Computed properties of TaW3Si8 (Pmmm)

The starting structure is that of WSi2 (I4/mmm), with 1/4 of the W replaced by Ta in one ordered arrangement.

VASP relaxed the cell in PBE, with PBE PAW potentials (Si, Ta_pv, W_sv), a 450 eV cutoff, Gaussian smearing of 0.1 eV. A copy was also relaxed with the machine-learned potential SevenNet-l3i5.

Computing times, on virtual CPUs of a shared server
Method | k-points | One run
PBE (VASP) | 10×5×4 | 4.4 min on 1 CPU
SevenNet-l3i5 | n/a | 1 s on 1 CPU
One run is the wall time to compute the 12-atom cell from scratch, at fixed geometry with those k-points, plus any analysis of its bands, orbitals and charges, which differs between methods.

The density of states is a broadened average over interpolated bands, and can be 20% or more from the value at the Fermi level itself.

The crystal is orthorhombic (Pmmm). Its primitive cell in JSON:
{"lattice_angstrom": [[-3.2397, 0.0, 0.0], [0.0, -6.4888, 0.0], [0.0, 0.0, 7.9518]], "species": ["Si", "Si", "Si", "Si", "Si", "Si", "Si", "Si", "Ta", "W", "W", "W"], "fractional": [[0.0, 0.0, 0.3347], [0.0, 0.0, 0.6653], [0.5, 0.7534, 0.8323], [0.5, 0.7534, 0.1677], [0.0, 0.5, 0.336], [0.0, 0.5, 0.664], [0.5, 0.2466, 0.8323], [0.5, 0.2466, 0.1677], [0.0, 0.5, 0.0], [0.0, 0.0, 0.0], [0.5, 0.7518, 0.5], [0.5, 0.2482, 0.5]]}

At 0 K, SevenNet-l3i5 finds no imaginary vibration in a supercell of 24 atoms.

Formation energy (eV/atom): PBE gives −0.355, SevenNet-l3i5 gives −0.375
Volume per atom (Å³): PBE gives 13.93, SevenNet-l3i5 gives 13.94
Bulk modulus (GPa): SevenNet-l3i5 gives 213
Density of states within 0.4 eV of E_F (states/eV per atom): PBE gives 0.21

It has no band gap in PBE, and the states at the Fermi level are mainly W d and Ta d.